Relaxed structures: AgAlSe2

In AgAlSe2, one Al atom in 8 was replaced by Be, Rh or Re. All runs used one cell of 32 atoms, in which the atoms and the lattice relaxed.

AgAlSe2 (I-42d), relaxed in r2SCAN+D3(BJ)-ATM:
{"group": "I-42d", "cell": {"a": 5.981, "c": 10.87}, "sites": [["Ag", "4a", 0, 0, 0], ["Al", "4b", 0, 0, 0.5], ["Se", "8d", 0.2131, 0.75, 0.625]]}

Be substituting for Al in AgAlSe2 (I-42d), 1 in 8, relaxed in r2SCAN:
{"group": "I-4", "cell": {"a": 8.443, "c": 21.671}, "sites": [["Ag", "4e", 0, 0, 0.2587], ["Ag", "4f", 0, 0.5, 0.001], ["Ag", "8g", 0.2417, 0.2467, 0.6273], ["Al", "2a", 0, 0, 0], ["Al", "2b", 0, 0, 0.5], ["Al", "2c", 0, 0.5, 0.25], ["Al", "8g", 0.2455, 0.2534, 0.8723], ["Be", "2d", 0, 0.5, 0.75], ["Se", "8g", 0.0152, 0.2325, 0.9368], ["Se", "8g", 0.0156, 0.7352, 0.1885], ["Se", "8g", 0.0192, 0.7181, 0.6915], ["Se", "8g", 0.0221, 0.2311, 0.4362]]}

Be substituting for Al in AgAlSe2 (I-42d), 1 in 8, relaxed in PBEsol:
{"group": "I-4", "cell": {"a": 8.317, "c": 21.808}, "sites": [["Ag", "4e", 0, 0, 0.258], ["Ag", "4f", 0, 0.5, 0.0009], ["Ag", "8g", 0.2423, 0.2463, 0.627], ["Al", "2a", 0, 0, 0], ["Al", "2b", 0, 0, 0.5], ["Al", "2c", 0, 0.5, 0.25], ["Al", "8g", 0.2455, 0.2542, 0.8718], ["Be", "2d", 0, 0.5, 0.75], ["Se", "8g", 0.0119, 0.739, 0.1886], ["Se", "8g", 0.0119, 0.2363, 0.9368], ["Se", "8g", 0.0147, 0.7198, 0.6919], ["Se", "8g", 0.0191, 0.2348, 0.4361]]}

Be substituting for Al in AgAlSe2 (I-42d), 1 in 8, relaxed in r2SCAN+D3(BJ)-ATM:
{"group": "I-4", "cell": {"a": 8.412, "c": 21.548}, "sites": [["Ag", "4e", 0, 0, 0.2589], ["Ag", "4f", 0, 0.5, 0.001], ["Ag", "8g", 0.2416, 0.2462, 0.6273], ["Al", "2a", 0, 0, 0], ["Al", "2b", 0, 0, 0.5], ["Al", "2c", 0, 0.5, 0.25], ["Al", "8g", 0.2452, 0.2533, 0.8722], ["Be", "2d", 0, 0.5, 0.75], ["Se", "8g", 0.0146, 0.2328, 0.9368], ["Se", "8g", 0.0151, 0.7357, 0.1886], ["Se", "8g", 0.019, 0.718, 0.6915], ["Se", "8g", 0.0222, 0.2314, 0.4362]]}

Rh substituting for Al in AgAlSe2 (I-42d), 1 in 8, spin-polarized, relaxed in r2SCAN:
{"group": "I-4", "cell": {"a": 8.45, "c": 22.062}, "sites": [["Ag", "4e", 0, 0, 0.2549], ["Ag", "4f", 0, 0.5, 0.503], ["Ag", "8g", 0.2473, 0.7494, 0.3754], ["Al", "2a", 0, 0, 0], ["Al", "2b", 0, 0, 0.5], ["Al", "2c", 0, 0.5, 0.25], ["Al", "8g", 0.2481, 0.2499, 0.3751], ["Rh", "2d", 0, 0.5, 0.75], ["Se", "8g", 0.0161, 0.7338, 0.6859], ["Se", "8g", 0.0179, 0.2339, 0.4387], ["Se", "8g", 0.0186, 0.2298, 0.9368], ["Se", "8g", 0.0191, 0.7334, 0.1882]]}

Rh substituting for Al in AgAlSe2 (I-42d), 1 in 8, spin-polarized, relaxed in PBEsol:
{"group": "I-4", "cell": {"a": 8.315, "c": 22.198}, "sites": [["Ag", "4e", 0, 0, 0.2557], ["Ag", "4f", 0, 0.5, 0.5029], ["Ag", "8g", 0.2452, 0.7473, 0.3754], ["Al", "2a", 0, 0, 0], ["Al", "2b", 0, 0, 0.5], ["Al", "2c", 0, 0.5, 0.25], ["Al", "8g", 0.248, 0.7508, 0.6255], ["Rh", "2d", 0, 0.5, 0.75], ["Se", "8g", 0.0103, 0.7335, 0.6866], ["Se", "8g", 0.0138, 0.2335, 0.9365], ["Se", "8g", 0.0157, 0.2377, 0.4386], ["Se", "8g", 0.0164, 0.7381, 0.1887]]}

Rh substituting for Al in AgAlSe2 (I-42d), 1 in 8, spin-polarized, relaxed in r2SCAN+D3(BJ)-ATM:
{"group": "I-4", "cell": {"a": 8.416, "c": 21.951}, "sites": [["Ag", "4e", 0, 0, 0.2548], ["Ag", "4f", 0, 0.5, 0.5032], ["Ag", "8g", 0.247, 0.749, 0.3755], ["Al", "2a", 0, 0, 0], ["Al", "2b", 0, 0, 0.5], ["Al", "2c", 0, 0.5, 0.25], ["Al", "8g", 0.2481, 0.2498, 0.3751], ["Rh", "2d", 0, 0.5, 0.75], ["Se", "8g", 0.0155, 0.7341, 0.6859], ["Se", "8g", 0.0178, 0.2344, 0.4388], ["Se", "8g", 0.0182, 0.23, 0.9367], ["Se", "8g", 0.0189, 0.7338, 0.1883]]}

Rh substituting for Al in AgAlSe2 (I-42d), 1 in 8, spin-polarized, relaxed in HSE06:
{"group": "I-4", "cell": {"a": 8.439, "c": 22.3}, "sites": [["Ag", "4e", 0, 0, 0.2549], ["Ag", "4f", 0, 0.5, 0.5021], ["Ag", "8g", 0.245, 0.2521, 0.1244], ["Al", "2a", 0, 0, 0], ["Al", "2b", 0, 0, 0.5], ["Al", "2c", 0, 0.5, 0.25], ["Al", "8g", 0.2488, 0.2492, 0.3756], ["Rh", "2d", 0, 0.5, 0.75], ["Se", "8g", 0.0152, 0.7316, 0.6848], ["Se", "8g", 0.0185, 0.2329, 0.4386], ["Se", "8g", 0.0187, 0.2297, 0.9372], ["Se", "8g", 0.0217, 0.7332, 0.1885]]}

Re substituting for Al in AgAlSe2 (I-42d), 1 in 8, relaxed in r2SCAN:
{"group": "I-4", "cell": {"a": 8.472, "c": 21.976}, "sites": [["Ag", "4e", 0, 0, 0.2519], ["Ag", "4f", 0, 0.5, 0.5017], ["Ag", "8g", 0.2481, 0.2506, 0.6259], ["Al", "2a", 0, 0, 0], ["Al", "2b", 0, 0, 0.5], ["Al", "2c", 0, 0.5, 0.25], ["Al", "8g", 0.2478, 0.2513, 0.3759], ["Re", "2d", 0, 0.5, 0.75], ["Se", "8g", 0.0157, 0.2324, 0.4379], ["Se", "8g", 0.0188, 0.2304, 0.9372], ["Se", "8g", 0.0188, 0.732, 0.1877], ["Se", "8g", 0.0192, 0.7317, 0.6875]]}

Re substituting for Al in AgAlSe2 (I-42d), 1 in 8, relaxed in PBEsol:
{"group": "I-4", "cell": {"a": 8.333, "c": 22.155}, "sites": [["Ag", "4e", 0, 0, 0.2529], ["Ag", "4f", 0, 0.5, 0.5018], ["Ag", "8g", 0.2497, 0.7501, 0.3743], ["Al", "2a", 0, 0, 0], ["Al", "2b", 0, 0, 0.5], ["Al", "2c", 0, 0.5, 0.25], ["Al", "8g", 0.2479, 0.2503, 0.3756], ["Re", "2d", 0, 0.5, 0.75], ["Se", "8g", 0.012, 0.2362, 0.4379], ["Se", "8g", 0.014, 0.7328, 0.688], ["Se", "8g", 0.0148, 0.2341, 0.9371], ["Se", "8g", 0.016, 0.7366, 0.1881]]}

Re substituting for Al in AgAlSe2 (I-42d), 1 in 8, relaxed in r2SCAN+D3(BJ)-ATM:
{"group": "I-4", "cell": {"a": 8.439, "c": 21.862}, "sites": [["Ag", "4e", 0, 0, 0.2519], ["Ag", "4f", 0, 0.5, 0.5018], ["Ag", "8g", 0.248, 0.2507, 0.6259], ["Al", "2a", 0, 0, 0], ["Al", "2b", 0, 0, 0.5], ["Al", "2c", 0, 0.5, 0.25], ["Al", "8g", 0.2477, 0.2515, 0.3759], ["Re", "2d", 0, 0.5, 0.75], ["Se", "8g", 0.0152, 0.2328, 0.438], ["Se", "8g", 0.0185, 0.7323, 0.1877], ["Se", "8g", 0.0185, 0.2306, 0.9372], ["Se", "8g", 0.0191, 0.7323, 0.6875]]}

Re substituting for Al in AgAlSe2 (I-42d), 1 in 8, relaxed in HSE06:
{"group": "I-4", "cell": {"a": 8.486, "c": 22.074}, "sites": [["Ag", "4e", 0, 0, 0.2511], ["Ag", "4f", 0, 0.5, 0.5013], ["Ag", "8g", 0.2488, 0.2507, 0.6256], ["Al", "2a", 0, 0, 0], ["Al", "2b", 0, 0, 0.5], ["Al", "2c", 0, 0.5, 0.25], ["Al", "8g", 0.2482, 0.251, 0.3758], ["Re", "2d", 0, 0.5, 0.75], ["Se", "8g", 0.0167, 0.2315, 0.4379], ["Se", "8g", 0.0195, 0.23, 0.9374], ["Se", "8g", 0.0195, 0.7311, 0.1876], ["Se", "8g", 0.0198, 0.7315, 0.6876]]}
